Relaxed structures: MgLa3Pt2AuIn2

In MgLa3Pt2AuIn2, one In atom in 8 was replaced by Ge, Ag or Hg. All runs used one cell of 36 atoms, in which the atoms and the lattice relaxed.

MgLa3Pt2AuIn2 (Amm2), relaxed in r2SCAN:
{"group": "Amm2", "cell": {"a": 4.159, "b": 13.528, "c": 7.775}, "sites": [["Au", "2b", 0.5, 0, 0.5689], ["In", "4d", 0, 0.1231, 0.7124], ["La", "2b", 0.5, 0, 0.004], ["La", "4e", 0.5, 0.2108, 0.3796], ["Mg", "2a", 0, 0, 0.3401], ["Pt", "4d", 0, 0.1646, 0.0922]]}

MgLa3Pt2AuIn2 (Amm2), relaxed in PBEsol:
{"group": "Amm2", "cell": {"a": 4.161, "b": 13.296, "c": 7.636}, "sites": [["Au", "2a", 0, 0, 0.5724], ["In", "4e", 0.5, 0.1236, 0.7123], ["La", "2a", 0, 0, 0.0033], ["La", "4d", 0, 0.2107, 0.3801], ["Mg", "2b", 0.5, 0, 0.3395], ["Pt", "4e", 0.5, 0.1654, 0.0908]]}

MgLa3Pt2AuIn2 (Amm2), relaxed in HSE06:
{"group": "Amm2", "cell": {"a": 4.135, "b": 13.539, "c": 7.82}, "sites": [["Au", "2a", 0, 0, 0.4285], ["In", "4e", 0.5, 0.1239, 0.2865], ["La", "2a", 0, 0, 0.9957], ["La", "4d", 0, 0.2107, 0.62], ["Mg", "2b", 0.5, 0, 0.661], ["Pt", "4e", 0.5, 0.1657, 0.9102]]}

Ge substituting for In in MgLa3Pt2AuIn2 (Amm2), 1 in 8, relaxed in r2SCAN:
36
Lattice="8.3501 0 0 4.1751 -0.0053 -7.7322 0 13.4365 0.0093" pbc="T T T"
La 4.216 3.819 -6.775
La 8.309 3.819 -6.775
La 4.167 9.557 -6.789
La 8.359 9.557 -6.789
Mg 6.263 6.711 -6.49
Mg 10.438 6.683 -6.49
Ge 6.263 1.644 -5.478
In 10.438 1.625 -5.502
In 6.263 11.772 -5.489
In 10.438 11.828 -5.492
Pt 6.263 4.511 -4.586
Pt 10.438 4.489 -4.587
Pt 6.263 8.927 -4.564
Pt 10.438 8.935 -4.578
Au 4.227 0.033 -4.434
Au 8.298 0.033 -4.434
La 4.177 6.711 -3.896
La 8.348 6.711 -3.896
La 4.198 2.816 -2.966
La 8.328 2.816 -2.966
La 4.178 10.622 -2.928
La 8.347 10.622 -2.928
Mg 2.088 0.006 -2.677
Mg 6.263 0.008 -2.612
In 6.263 5.047 -1.612
In 2.088 5.053 -1.648
In 2.088 8.371 -1.629
In 6.263 8.364 -1.628
Pt 2.088 2.213 -0.766
Pt 6.263 2.218 -0.703
Pt 2.088 11.25 -0.707
Pt 6.263 11.237 -0.696
Au 4.172 6.699 -0.518
Au 8.354 6.699 -0.518
La 0.047 0.028 -0.003
La 4.128 0.028 -0.003

Ge substituting for In in MgLa3Pt2AuIn2 (Amm2), 1 in 8, relaxed in PBEsol:
36
Lattice="8.3533 0 0 4.1766 -0.0091 -7.5928 0 13.2058 0.0159" pbc="T T T"
La 4.212 3.757 -6.652
La 8.318 3.757 -6.652
La 4.172 9.386 -6.667
La 8.358 9.386 -6.667
Mg 6.265 6.591 -6.36
Mg 10.442 6.572 -6.364
Ge 6.265 1.64 -5.401
In 10.442 1.61 -5.402
In 6.265 11.564 -5.392
In 10.442 11.608 -5.388
Pt 6.265 4.38 -4.489
Pt 10.442 4.403 -4.482
Pt 6.265 8.78 -4.467
Pt 10.442 8.793 -4.479
Au 4.23 0.041 -4.389
Au 8.3 0.041 -4.389
La 4.177 6.593 -3.813
La 8.353 6.593 -3.813
La 4.197 2.767 -2.907
La 8.333 2.767 -2.907
La 4.182 10.439 -2.876
La 8.348 10.439 -2.876
Mg 2.088 0.007 -2.625
Mg 6.265 0.007 -2.57
In 2.088 4.951 -1.609
In 6.265 4.959 -1.586
In 2.088 8.235 -1.597
In 6.265 8.226 -1.593
Pt 2.088 2.169 -0.681
Pt 6.265 2.188 -0.682
Pt 2.088 11.043 -0.685
Pt 6.265 11.034 -0.67
Au 4.171 6.584 -0.528
Au 8.359 6.584 -0.528
La 0.038 0.023 -0.009
La 4.139 0.023 -0.009

Ge substituting for In in MgLa3Pt2AuIn2 (Amm2), 1 in 8, relaxed in HSE06:
36
Lattice="8.315 0 0 4.1575 -0.0084 -7.7619 0 13.4401 0.0147" pbc="T T T"
La 4.193 3.821 -6.799
La 8.279 3.821 -6.799
La 4.148 9.554 -6.813
La 8.325 9.554 -6.813
Mg 6.236 6.708 -6.503
Mg 10.394 6.685 -6.503
In 10.394 1.631 -5.529
Ge 6.236 1.671 -5.518
In 6.236 11.758 -5.52
In 10.394 11.823 -5.515
Pt 6.236 4.474 -4.585
Pt 10.394 4.469 -4.579
Pt 6.236 8.942 -4.561
Pt 10.394 8.953 -4.574
Au 4.223 0.042 -4.481
Au 8.25 0.042 -4.481
La 4.158 6.711 -3.908
La 8.314 6.711 -3.908
La 4.176 2.81 -2.975
La 8.296 2.81 -2.975
La 4.161 10.63 -2.941
La 8.312 10.63 -2.941
Mg 2.079 0.005 -2.684
Mg 6.236 0.005 -2.612
In 2.079 5.04 -1.655
In 6.236 5.035 -1.63
In 2.079 8.388 -1.641
In 6.236 8.379 -1.642
Pt 2.079 2.22 -0.725
Pt 6.236 2.232 -0.683
Pt 2.079 11.236 -0.689
Pt 6.236 11.226 -0.679
Au 4.154 6.702 -0.536
Au 8.318 6.702 -0.536
La 0.045 0.025 -0.007
La 4.112 0.025 -0.007

Ag substituting for In in MgLa3Pt2AuIn2 (Amm2), 1 in 8, relaxed in r2SCAN:
36
Lattice="8.3081 0 0 4.154 0.0134 -7.759 0 13.5167 -0.0235" pbc="T T T"
La 4.165 0.031 -7.75
La 8.297 0.031 -7.75
La 4.173 3.894 -6.833
La 8.289 3.894 -6.833
La 4.162 9.622 -6.838
La 8.3 9.622 -6.838
Mg 6.231 6.773 -6.556
Mg 10.385 6.752 -6.537
In 10.385 11.86 -5.55
Ag 6.231 1.674 -5.534
In 10.385 1.658 -5.515
In 6.231 11.889 -5.513
Pt 10.385 4.532 -4.611
Pt 6.231 4.61 -4.612
Pt 6.231 8.983 -4.617
Pt 10.385 8.983 -4.604
Au 4.15 13.506 -4.422
Au 8.312 13.506 -4.422
La 4.153 6.759 -3.929
La 8.31 6.759 -3.929
La 4.174 2.844 -2.977
La 8.288 2.844 -2.977
La 4.156 10.674 -2.954
La 8.306 10.674 -2.954
Mg 6.231 13.513 -2.655
Mg 2.077 13.52 -2.649
In 2.077 5.108 -1.669
In 2.077 8.417 -1.666
In 6.231 8.433 -1.663
In 6.231 5.089 -1.639
Pt 2.077 2.258 -0.813
Pt 6.231 2.221 -0.721
Pt 2.077 11.309 -0.729
Pt 6.231 11.303 -0.712
Au 4.162 6.759 -0.558
Au 8.3 6.759 -0.558

Ag substituting for In in MgLa3Pt2AuIn2 (Amm2), 1 in 8, relaxed in PBEsol:
36
Lattice="8.2731 0 0 4.1366 0.0109 -7.6406 0 13.3143 -0.019" pbc="T T T"
La 4.153 0.033 -7.629
La 8.257 0.033 -7.629
La 4.166 3.834 -6.729
La 8.244 3.834 -6.729
La 4.142 9.472 -6.736
La 8.267 9.472 -6.736
Mg 10.341 6.646 -6.423
Mg 6.205 6.672 -6.441
Ag 6.205 1.657 -5.452
In 10.341 11.668 -5.465
In 10.341 1.648 -5.437
In 6.205 11.7 -5.438
Pt 6.205 4.523 -4.525
Pt 10.341 4.452 -4.526
Pt 6.205 8.861 -4.53
Pt 10.341 8.859 -4.521
Au 4.133 13.304 -4.381
Au 8.277 13.304 -4.381
La 4.137 6.656 -3.857
La 8.273 6.656 -3.857
La 4.16 2.799 -2.935
La 8.25 2.799 -2.935
La 4.138 10.516 -2.91
La 8.272 10.516 -2.91
Mg 2.068 0.003 -2.582
Mg 6.205 0.006 -2.59
In 2.068 5.018 -1.646
In 6.205 5 -1.609
In 2.068 8.303 -1.637
In 6.205 8.316 -1.635
Pt 2.068 2.223 -0.777
Pt 6.205 2.196 -0.692
Pt 2.068 11.124 -0.702
Pt 6.205 11.124 -0.695
Au 4.143 6.657 -0.569
Au 8.267 6.657 -0.569

Ag substituting for In in MgLa3Pt2AuIn2 (Amm2), 1 in 8, relaxed in HSE06:
36
Lattice="8.2762 0 0 4.1381 0.0136 -7.791 0 13.5332 -0.0238" pbc="T T T"
La 4.143 0.022 -7.779
La 8.271 0.022 -7.779
La 4.149 3.905 -6.868
La 8.266 3.905 -6.868
La 4.145 9.628 -6.87
La 8.269 9.628 -6.87
Mg 6.207 6.78 -6.579
Mg 10.345 6.762 -6.558
Ag 6.207 1.678 -5.559
In 10.345 11.859 -5.58
In 10.345 1.669 -5.542
In 6.207 11.886 -5.541
Pt 10.345 4.522 -4.614
Pt 6.207 4.617 -4.609
Pt 6.207 9.006 -4.622
Pt 10.345 9.012 -4.602
Au 4.129 13.519 -4.457
Au 8.285 13.519 -4.457
La 4.138 6.769 -3.951
La 8.277 6.769 -3.951
La 4.149 2.85 -2.985
La 8.265 2.85 -2.985
La 4.142 10.689 -2.971
La 8.272 10.689 -2.971
Mg 6.207 13.528 -2.661
Mg 2.069 13.533 -2.645
In 2.069 5.114 -1.686
In 6.207 5.085 -1.659
In 2.069 8.44 -1.686
In 6.207 8.457 -1.681
Pt 2.069 2.285 -0.81
Pt 6.207 2.24 -0.7
Pt 2.069 11.299 -0.714
Pt 6.207 11.3 -0.696
Au 4.148 6.77 -0.585
Au 8.266 6.77 -0.585

Hg substituting for In in MgLa3Pt2AuIn2 (Amm2), 1 in 8, relaxed in r2SCAN:
36
Lattice="8.3042 0 0 4.1521 0.0123 -7.774 0 13.546 -0.0215" pbc="T T T"
La 4.161 3.915 -6.852
La 8.295 3.915 -6.852
La 4.155 9.639 -6.85
La 8.301 9.639 -6.85
Mg 6.228 6.786 -6.559
Mg 10.38 6.772 -6.547
Hg 6.228 1.713 -5.565
In 10.38 11.88 -5.557
In 10.38 1.66 -5.534
In 6.228 11.89 -5.524
Pt 10.38 4.542 -4.627
Pt 6.228 4.653 -4.605
Pt 6.228 9.008 -4.618
Pt 10.38 9 -4.612
Au 4.138 13.517 -4.418
Au 8.319 13.517 -4.418
La 4.153 6.78 -3.931
La 8.304 6.78 -3.931
La 4.165 2.851 -2.982
La 8.291 2.851 -2.982
La 4.149 10.688 -2.953
La 8.308 10.688 -2.953
Mg 6.228 13.535 -2.655
Mg 2.076 13.548 -2.644
In 2.076 5.114 -1.676
In 2.076 8.435 -1.659
In 6.228 8.449 -1.661
In 6.228 5.098 -1.649
Pt 2.076 2.263 -0.838
Pt 6.228 2.226 -0.724
Pt 2.076 11.328 -0.72
Pt 6.228 11.325 -0.716
Au 4.158 6.771 -0.555
Au 8.298 6.771 -0.555
La 0.006 0.012 -0.002
La 4.146 0.012 -0.002

Hg substituting for In in MgLa3Pt2AuIn2 (Amm2), 1 in 8, relaxed in PBEsol:
36
Lattice="8.2703 0 0 4.1352 0.0093 -7.654 0 13.3429 -0.0162" pbc="T T T"
La 4.146 0.023 -7.653
La 8.26 0.023 -7.653
La 4.15 3.856 -6.746
La 8.256 3.856 -6.746
La 4.137 9.488 -6.746
La 8.269 9.488 -6.746
Mg 6.203 6.684 -6.444
Mg 10.338 6.667 -6.433
In 10.338 1.649 -5.453
Hg 6.203 1.692 -5.475
In 10.338 11.687 -5.471
In 6.203 11.7 -5.444
Pt 10.338 4.462 -4.539
Pt 6.203 4.556 -4.52
Pt 6.203 8.883 -4.53
Pt 10.338 8.876 -4.527
Au 4.121 13.318 -4.375
Au 8.284 13.318 -4.375
La 4.137 6.676 -3.861
La 8.269 6.676 -3.861
La 4.149 2.805 -2.937
La 8.256 2.805 -2.937
La 4.133 10.532 -2.91
La 8.273 10.532 -2.91
Mg 2.068 13.343 -2.595
Mg 6.203 13.34 -2.606
In 2.068 5.026 -1.65
In 6.203 5.011 -1.62
In 2.068 8.321 -1.633
In 6.203 8.331 -1.634
Pt 2.068 2.229 -0.794
Pt 6.203 2.201 -0.695
Pt 2.068 11.144 -0.694
Pt 6.203 11.143 -0.697
Au 4.139 6.67 -0.567
Au 8.266 6.67 -0.567

Hg substituting for In in MgLa3Pt2AuIn2 (Amm2), 1 in 8, relaxed in HSE06:
36
Lattice="8.2813 0 0 4.1406 0.0116 -7.8026 0 13.5444 -0.0203" pbc="T T T"
La 4.147 3.916 -6.883
La 8.275 3.916 -6.883
La 4.143 9.635 -6.877
La 8.279 9.635 -6.877
Mg 6.211 6.784 -6.577
Mg 10.352 6.771 -6.564
Hg 6.211 1.711 -5.588
In 10.352 1.669 -5.561
In 6.211 11.881 -5.552
In 10.352 11.868 -5.583
Pt 10.352 4.525 -4.621
Pt 6.211 4.633 -4.604
Pt 6.211 9.019 -4.616
Pt 10.352 9.016 -4.607
Au 4.124 13.519 -4.454
Au 8.298 13.519 -4.454
La 4.144 6.778 -3.948
La 8.278 6.778 -3.948
La 4.147 2.853 -2.991
La 8.274 2.853 -2.991
La 4.138 10.689 -2.968
La 8.284 10.689 -2.968
Mg 6.211 13.535 -2.661
Mg 2.07 13.546 -2.643
In 2.07 5.11 -1.69
In 6.211 5.088 -1.666
In 2.07 8.443 -1.676
In 6.211 8.46 -1.675
Pt 2.07 2.28 -0.817
Pt 6.211 2.245 -0.702
Pt 2.07 11.302 -0.705
Pt 6.211 11.307 -0.7
Au 4.148 6.772 -0.578
Au 8.274 6.772 -0.578
La 0.002 0.007 -0.002
La 4.138 0.007 -0.002
